Relaxed structures from a DFT study of Cu on Mg's site in MgF2 (P42/mnm)

They can include metastable forms and reference structures, such as a clean host or a free molecule. Learned potentials proposed many of the starting structures, and made any amorphous part.

A periodic cell (CuF52Mg25, net moment 1 μB), relaxed in DD-RSH-CAM:
78
Lattice="9.2388 0 -3.0447 0 4.6194 -9.1341 4.6194 9.2388 0" pbc="T T T"
F 10.143 8.329 -10.657
F 8.347 10.141 -10.658
F 10.153 12.961 -10.654
F 8.315 5.544 -10.573
Mg 6.925 6.935 -10.643
Mg 11.555 11.554 -10.649
Cu 0.002 4.619 -9.134
Mg 4.616 4.62 -9.133
Mg 9.239 4.62 -9.108
F 1.369 5.986 -9.135
F 6.008 6.036 -9.123
F 10.649 6.03 -9.128
F 3.199 7.817 -9.134
F 7.824 7.849 -9.124
Mg 4.618 9.238 -9.136
Mg 9.242 9.239 -9.131
F 10.647 10.647 -9.136
F 6.029 10.65 -9.137
F 7.828 12.449 -9.137
F 12.45 12.449 -9.128
F 5.521 3.719 -7.616
F 3.704 5.516 -7.61
F 8.337 5.529 -7.595
Mg 2.306 6.923 -7.606
Mg 6.928 6.931 -7.609
F 5.516 8.335 -7.616
F 10.146 8.336 -7.611
F 3.718 10.148 -7.619
F 8.339 10.142 -7.612
F 12.954 10.142 -7.627
Mg 6.935 11.544 -7.605
Mg 11.548 11.549 -7.608
F 0.92 3.701 -7.541
F 3.227 3.204 -6.082
F 7.828 3.225 -6.093
Mg 4.622 4.616 -6.089
Mg 9.242 4.62 -6.083
F 6.027 6.024 -6.09
F 10.651 6.026 -6.085
F 3.212 7.832 -6.093
F 7.836 7.834 -6.089
Mg 4.622 9.238 -6.095
Mg 9.241 9.241 -6.089
F 6.035 10.633 -6.085
F 10.636 10.653 -6.096
Mg 2.315 2.308 -4.57
Mg 6.928 2.313 -4.573
F 0.909 3.715 -4.551
F 5.523 3.715 -4.566
F 10.145 3.71 -4.56
F 3.717 5.522 -4.568
F 8.347 5.522 -4.562
Mg 2.312 6.929 -4.567
Mg 6.934 6.926 -4.569
Mg 11.557 6.935 -4.572
F 5.526 8.329 -4.583
F 10.159 8.341 -4.568
F 8.342 10.138 -4.562
F 12.942 10.156 -4.637
F 1.413 1.409 -3.05
F 6.039 6.009 -3.054
F 3.214 7.827 -3.05
F 7.854 7.822 -3.056
Mg 4.624 9.237 -3.07
F 6.035 1.408 -3.041
F 3.216 3.211 -3.042
F 7.834 3.207 -3.041
Mg 4.621 4.619 -3.047
Mg 9.245 4.62 -3.042
F 10.664 6.041 -3.044
F 12.494 7.871 -3.043
Mg 9.247 9.238 -3.045
F 5.547 8.314 -1.605
F 3.71 0.896 -1.524
Mg 2.308 2.303 -1.529
F 5.516 3.716 -1.521
F 3.719 5.528 -1.522
Mg 6.938 6.923 -1.535

A periodic cell (CuF52Mg25, charge -1), relaxed in DD-RSH-CAM:
78
Lattice="9.2388 0 -3.0447 0 4.6194 -9.1341 4.6194 9.2388 0" pbc="T T T"
F 8.334 10.133 -10.657
Mg 11.543 11.542 -10.651
Mg 6.922 6.931 -10.638
F 10.138 8.341 -10.639
F 10.132 12.955 -10.639
F 8.252 5.603 -10.425
Mg 4.599 4.629 -9.131
Mg 9.239 4.62 -9.13
F 10.661 6.047 -9.11
F 1.517 6.129 -9.135
F 5.967 6.063 -9.103
F 3.25 7.869 -9.133
F 7.796 7.884 -9.104
Mg 9.229 9.241 -9.132
Mg 4.632 9.261 -9.133
F 6.046 10.641 -9.134
F 10.631 10.639 -9.13
F 7.843 12.439 -9.132
F 12.435 12.437 -9.114
F 5.519 3.726 -7.622
F 3.722 5.52 -7.587
F 8.336 5.539 -7.585
Mg 2.316 6.936 -7.609
Mg 6.925 6.931 -7.611
F 5.526 8.344 -7.605
F 10.138 8.339 -7.611
F 3.721 10.136 -7.6
F 8.334 10.142 -7.612
F 12.952 10.139 -7.641
Mg 11.546 11.548 -7.614
Mg 6.933 11.551 -7.594
F 0.988 3.642 -7.382
F 3.273 3.177 -6.058
F 7.795 3.262 -6.115
Mg 4.63 4.61 -6.087
Mg 9.235 4.618 -6.09
F 6.03 6.022 -6.088
F 10.643 6.021 -6.093
F 3.22 7.837 -6.086
F 7.834 7.835 -6.09
Mg 4.628 9.239 -6.088
Mg 9.232 9.248 -6.091
F 6.068 10.596 -6.063
F 10.591 10.681 -6.12
F 12.875 10.216 -4.798
Mg 2.317 2.31 -4.565
Mg 6.929 2.308 -4.583
F 5.529 3.715 -4.566
F 10.142 3.721 -4.578
F 3.725 5.519 -4.567
F 8.337 5.514 -4.573
Mg 2.312 6.928 -4.567
Mg 6.938 6.926 -4.567
Mg 11.548 6.921 -4.569
F 5.527 8.318 -4.594
F 10.141 8.337 -4.591
F 8.345 10.131 -4.556
F 0.911 3.717 -4.537
F 1.428 1.421 -3.064
F 6.067 5.973 -3.074
F 3.202 7.811 -3.068
F 7.897 7.794 -3.075
Cu 9.236 0.004 -3.044
F 6.021 1.416 -3.046
F 3.231 3.218 -3.048
F 7.818 3.215 -3.044
Mg 4.633 4.617 -3.047
Mg 9.232 4.596 -3.045
F 10.613 5.989 -3.045
F 12.345 7.728 -3.043
Mg 4.626 9.236 -3.048
Mg 9.263 9.229 -3.047
F 5.611 8.255 -1.751
F 3.732 0.903 -1.539
Mg 2.321 2.315 -1.526
F 5.528 3.724 -1.522
F 3.725 5.516 -1.539
Mg 6.94 6.928 -1.54

A periodic cell (CuF52Mg25, charge -2, net moment 1 μB), relaxed in DD-RSH-CAM:
78
Lattice="9.2388 0 -3.0447 0 4.6194 -9.1341 4.6194 9.2388 0" pbc="T T T"
F 8.343 10.066 -10.683
Mg 11.537 11.538 -10.667
Mg 6.929 6.909 -10.648
F 10.116 12.953 -10.63
F 8.244 5.607 -10.421
F 10.268 8.499 -10.426
Mg 9.213 4.607 -9.173
Mg 4.533 4.647 -9.128
Cu 0.919 4.728 -9.147
F 10.647 6.039 -9.101
F 5.955 6.061 -9.104
F 3.289 7.834 -9.13
F 7.789 7.894 -9.095
Mg 4.627 9.245 -9.129
Mg 9.21 9.293 -9.089
F 6.059 10.584 -9.131
F 10.604 10.701 -9.092
F 7.912 12.31 -9.129
F 12.416 12.433 -9.105
F 5.509 3.735 -7.614
F 8.313 5.542 -7.618
Mg 2.253 6.944 -7.628
Mg 6.914 6.924 -7.619
F 5.532 8.334 -7.595
F 10.142 8.361 -7.59
F 3.722 10.106 -7.582
F 8.316 10.118 -7.559
F 12.948 10.123 -7.643
Mg 6.929 11.505 -7.584
Mg 11.543 11.557 -7.602
F 3.777 5.573 -7.526
F 5.532 12.737 -7.342
F 3.258 3.17 -6.066
F 7.797 3.271 -6.123
Mg 4.634 4.607 -6.079
Mg 9.217 4.677 -6.139
F 6.052 6.009 -6.077
F 10.617 6.087 -6.131
F 3.243 7.811 -6.069
F 7.843 7.809 -6.088
Mg 4.627 9.212 -6.072
Mg 9.243 9.226 -6.068
F 10.588 10.674 -6.116
F 6.079 10.551 -6.04
F 10.274 3.889 -4.796
F 12.88 10.21 -4.823
Mg 2.307 2.308 -4.563
Mg 6.955 2.286 -4.582
F 0.898 3.726 -4.568
F 5.524 3.689 -4.584
F 3.726 5.501 -4.556
F 8.347 5.483 -4.57
Mg 2.313 6.936 -4.577
Mg 6.963 6.89 -4.558
Mg 11.556 6.901 -4.553
F 5.535 8.291 -4.587
F 10.139 8.322 -4.578
F 8.346 10.118 -4.559
F 1.418 1.409 -3.078
F 6.026 1.402 -3.063
F 10.228 2.375 -3.053
F 3.247 3.188 -3.069
F 7.77 3.233 -3.051
Mg 4.64 4.578 -3.054
F 6.085 5.914 -3.092
F 3.197 7.803 -3.073
F 7.902 7.773 -3.071
Mg 9.37 4.386 -3.05
F 10.617 5.914 -3.044
F 12.339 7.687 -3.043
Mg 4.617 9.207 -3.024
Mg 9.275 9.221 -3.044
F 5.574 8.105 -1.806
F 3.783 0.951 -1.595
F 3.728 5.479 -1.553
Mg 6.972 6.845 -1.555
Mg 2.262 2.327 -1.51
F 5.525 3.704 -1.518

A periodic cell (CuF52Mg25, charge -3), relaxed in DD-RSH-CAM:
78
Lattice="9.2388 0 -3.0447 0 4.6194 -9.1341 4.6194 9.2388 0" pbc="T T T"
Mg 6.892 6.9 -10.654
F 8.343 10.019 -10.709
Mg 11.498 11.552 -10.649
F 10.073 12.95 -10.63
F 8.228 5.626 -10.412
F 10.291 8.492 -10.352
Mg 9.211 4.601 -9.211
Mg 4.325 4.739 -9.129
Cu 1.472 4.753 -9.136
F 10.644 6.021 -9.081
F 5.92 6.072 -9.108
F 3.258 7.878 -9.129
F 7.761 7.897 -9.086
Mg 4.603 9.244 -9.115
Mg 9.191 9.293 -9.082
F 6.043 10.556 -9.131
F 10.587 10.702 -9.078
F 8.01 12.108 -9.133
F 12.39 12.447 -9.103
Mg 2.226 6.881 -7.673
F 5.468 3.741 -7.607
F 8.307 5.547 -7.636
Mg 6.882 6.907 -7.623
F 5.519 8.338 -7.576
F 10.13 8.357 -7.578
F 3.716 10.134 -7.572
F 12.947 10.144 -7.631
Mg 6.929 11.49 -7.587
Mg 11.512 11.581 -7.607
F 8.296 10.082 -7.533
F 3.9 5.715 -7.387
F 5.49 12.674 -7.347
Mg 9.215 4.683 -6.166
F 3.247 3.177 -6.066
F 7.773 3.291 -6.129
Mg 4.654 4.607 -6.058
F 10.614 6.099 -6.148
F 7.839 7.803 -6.086
Mg 4.606 9.221 -6.059
Mg 9.24 9.216 -6.069
F 10.578 10.68 -6.119
F 6.107 5.981 -6.042
F 3.23 7.843 -6.039
F 6.088 10.531 -6.026
F 10.297 3.893 -4.873
F 12.886 10.231 -4.848
Mg 2.305 2.31 -4.556
Mg 6.963 2.294 -4.584
F 0.877 3.718 -4.597
F 5.511 3.673 -4.573
F 8.37 5.486 -4.583
Mg 2.316 6.948 -4.591
Mg 11.549 6.888 -4.562
F 5.532 8.283 -4.581
F 10.13 8.299 -4.594
F 8.355 10.112 -4.572
F 3.739 5.512 -4.535
Mg 6.977 6.883 -4.548
F 1.418 1.389 -3.1
F 6.078 1.368 -3.106
F 10.11 2.537 -3.057
F 3.232 3.215 -3.101
F 7.711 3.267 -3.052
F 6.099 5.883 -3.1
F 3.185 7.809 -3.072
F 7.908 7.771 -3.072
Mg 9.308 9.217 -3.059
Mg 9.394 4.349 -3.049
Mg 4.628 4.571 -3.041
F 10.615 5.898 -3.042
F 12.287 7.694 -3.04
Mg 4.63 9.194 -2.999
F 5.56 8.042 -1.815
F 3.903 1.081 -1.73
Mg 6.985 6.813 -1.555
Mg 2.234 2.262 -1.466
F 5.505 3.702 -1.51
F 3.728 5.499 -1.55
